Ag2Se3 (R-3m)

This crystal was derived from Ag2Te3 (R-3m) by replacing Te by Se.

r2SCAN+D3(BJ): meta-GGA DFT (our DFT code), gave the structure
HSE06+D3(BJ): hybrid DFT (our DFT code), relaxed for itself
rVV10: plane-wave DFT (our DFT code), relaxed for itself
RPA@r2SCAN: random-phase approximation (VASP), at the r2SCAN+D3(BJ) geometry

Computing times, on virtual CPUs of a shared AMD EPYC server
Method | k-points | One run
r2SCAN+D3(BJ) (our DFT code) | 11×11×11 | 53 s on 1 CPU
r2SCAN+D3(BJ) (VASP) | 11×11×11 | not given
rVV10 (our DFT code) | 11×11×11 | 50 s on 1 CPU
r2SCAN+D3(BJ)-ATM+SOC (our DFT code) | 11×11×11 | 69 s on 2 CPUs
HSE06+D3(BJ) (our DFT code) | 9×9×9 | 36 s on 8 CPUs
RPA@r2SCAN (VASP) | n/a | not given
One run is the wall time to compute the 5-atom cell from scratch, at fixed geometry with those k-points, plus any analysis of its bands, orbitals and charges, which differs between methods. The RPA's time for a cell covers about twenty starts of its program, on the primitive cell and several k-meshes, which count as one run.

A machine-learned potential finds that this structure, once disturbed, distorts and gains at least 34 meV per atom. The RPA's numerical error is about 5 meV per atom in a crystal with a clear gap and 15 in one without, or at times three times that, so it doesn't resolve smaller differences. HSE06+D3(BJ) (our DFT code): In tests on layered crystals, this functional made a layer's own lattice about 1% too small, and put the layers about 3% too close. HSE06+D3(BJ) tends to make a metal's bands too wide and its moments too large, so a GGA is often nearer to measurement. The density of states is a broadened average over interpolated bands, and can be 20% or more from the value at the Fermi level itself.

The crystal is trigonal (R-3m). Its primitive cell in extended XYZ format, in Å:
5
Lattice="3.8568 0 0 -1.9284 -3.3401 0 0 2.2267 -7.8972" pbc="T T T"
Ag 1.928 1.113 -6.321
Ag 0 -2.227 -1.577
Se 0 0 0
Se 1.928 -1.113 -3.044
Se 0 0 -4.853

At 0 K, rVV10 finds it unstable, with imaginary vibration at the zone centre (down to 54i cm⁻¹). In r2SCAN+D3(BJ) it is unstable against its elements.

Property | r2SCAN+D3(BJ) | HSE06+D3(BJ) | rVV10 | RPA@r2SCAN
Formation energy (eV/atom) | 0.036 | 0.123 | 0.056 | 0.122
Volume per atom (Å³) | 20.35 | 19.54 | 21.88 | n/a
Density of states at E_F (states/eV per atom) | 0.46 | 0.33 | 0.54 | n/a
Highest phonon at Γ (cm⁻¹) | n/a | n/a | 149 | n/a

It has no band gap in r2SCAN+D3(BJ), and the states at the Fermi level are mainly Se p. It has none in HSE06+D3(BJ) either.